Crystal record: Pd2CuSb (P3m1)

Pd2CuSb was built from Pd2CuIn (P3m1; itself made from Cu by substitution) by replacing In by Sb.

How was it computed?
We optimised the atoms and lattice with plane-wave PBEsol, keeping the symmetry. For comparison we relaxed it with the machine-learned potential PET-OMat-S.

Computing times, on virtual CPUs of a shared Intel Xeon (Granite Rapids) server
Method | k-points | One run
PBEsol | 16×16×5 | 1.9 min on 1 CPU
r2SCAN | 16×16×5 | 1.7 min on 1 CPU
PET-OMat-S | n/a | under 1 s on 1 CPU
One run is the wall time to compute the 4-atom cell from scratch, at fixed geometry with those k-points, plus any analysis of its bands, orbitals and charges, which differs between methods.

A machine-learned potential finds that this structure, once disturbed, distorts and gains at least 193 meV per atom. PBEsol: This metal's shear constants change too much with the k-mesh or smearing to give. The plasma energy is the unscreened one, from the bands' slopes on the Fermi surface, which was sampled on a fine grid of its own, and not on the k-mesh. It is not the plasmon's energy, which is shifted by transitions between bands. Among metals that have been measured, Drude fits to optical data mostly come within 10% of such values for simple and noble metals. They are up to about 40% lower for transition metals and their compounds, and lower still for strongly correlated ones. The mean over directions is a root mean square. The product ρλ of resistivity and mean free path follows from the Fermi surface alone, which was sampled on a fine grid of its own, and not on the k-mesh. It assumes one mean free path λ for all electrons, and gives neither ρ nor λ by itself. The smaller it is, the less resistivity a thin film's or wire's surfaces add. As a guide to real films it is rough: among metals that have been measured, fits to resistivity against thickness match it for some, and are larger for most, at times tenfold. The mean over directions is a harmonic one, and can be far from the value in any one direction: here the values in the basal plane and along c differ by a factor of up to 1.9.

What does the calculation predict?
Property | PBEsol | PET-OMat-S
Formation energy (eV/atom) | 0.076 | 0.058
Volume per atom (Å³) | 16.39 | 17.42
Drude plasma energy (mean over directions), in eV | 5.22 | n/a
Resistivity times mean free path, ρλ (mean over directions), in 10⁻¹⁶ Ω m² | 12.1 | n/a

It has no band gap in PBEsol.

What is known of its stability?
At 0 K, PBEsol finds no imaginary vibration at the zone centre, though PET-OMat-S finds it unstable, with imaginary vibration in a supercell of 64 atoms (down to 56i cm⁻¹). In PBEsol it is unstable against its elements.

Where are the atoms?
The crystal is trigonal (P3m1). Its primitive cell in POSCAR format:
Pd2CuSb
1.0
3.0735 0 0
-1.5368 2.6617 0
0 0 8.013
Cu Pd Sb
1 2 1
Direct
0.3333 0.6667 0.2577
0 0 0.4864
0.6667 0.3333 0.7526
0 0 0.0033